Relaxed structures: SrCuSb

One point defect at a time was put into SrCuSb: Sb vacancy; Sr-on-Sb antisite; Cu vacancy. The perfect cell has 24 atoms. Its lattice was held, and the atoms relaxed.

A neutral Sr-on-Sb antisite in SrCuSb (P63/mmc), 24-atom cell, relaxed in r2SCAN:
{"group": "P-6m2", "cell": {"a": 9.018, "c": 8.895}, "sites": [["Cu", "1b", 0, 0, 0.5], ["Cu", "1c", "1/3", "2/3", 0], ["Cu", "3j", 0.3366, 0.1683, 0], ["Cu", "3k", 0.5159, 0.0319, 0.5], ["Sb", "1a", 0, 0, 0], ["Sb", "3j", 0.0015, 0.5008, 0], ["Sb", "3k", 0.3264, 0.1632, 0.5], ["Sr", "1d", "1/3", "2/3", 0.5], ["Sr", "2i", "2/3", "1/3", 0.2438], ["Sr", "6n", 0.1605, 0.3209, 0.2394]]}

A neutral Sr-on-Sb antisite in SrCuSb (P63/mmc), 24-atom cell, relaxed in PBEsol:
{"group": "P-6m2", "cell": {"a": 8.93, "c": 8.749}, "sites": [["Cu", "1b", 0, 0, 0.5], ["Cu", "1c", "1/3", "2/3", 0], ["Cu", "3j", 0.3363, 0.1681, 0], ["Cu", "3k", 0.5154, 0.0309, 0.5], ["Sb", "1a", 0, 0, 0], ["Sb", "3j", 0.0022, 0.5011, 0], ["Sb", "3k", 0.3262, 0.1631, 0.5], ["Sr", "1d", "1/3", "2/3", 0.5], ["Sr", "2i", "2/3", "1/3", 0.2439], ["Sr", "6n", 0.1601, 0.3202, 0.2399]]}
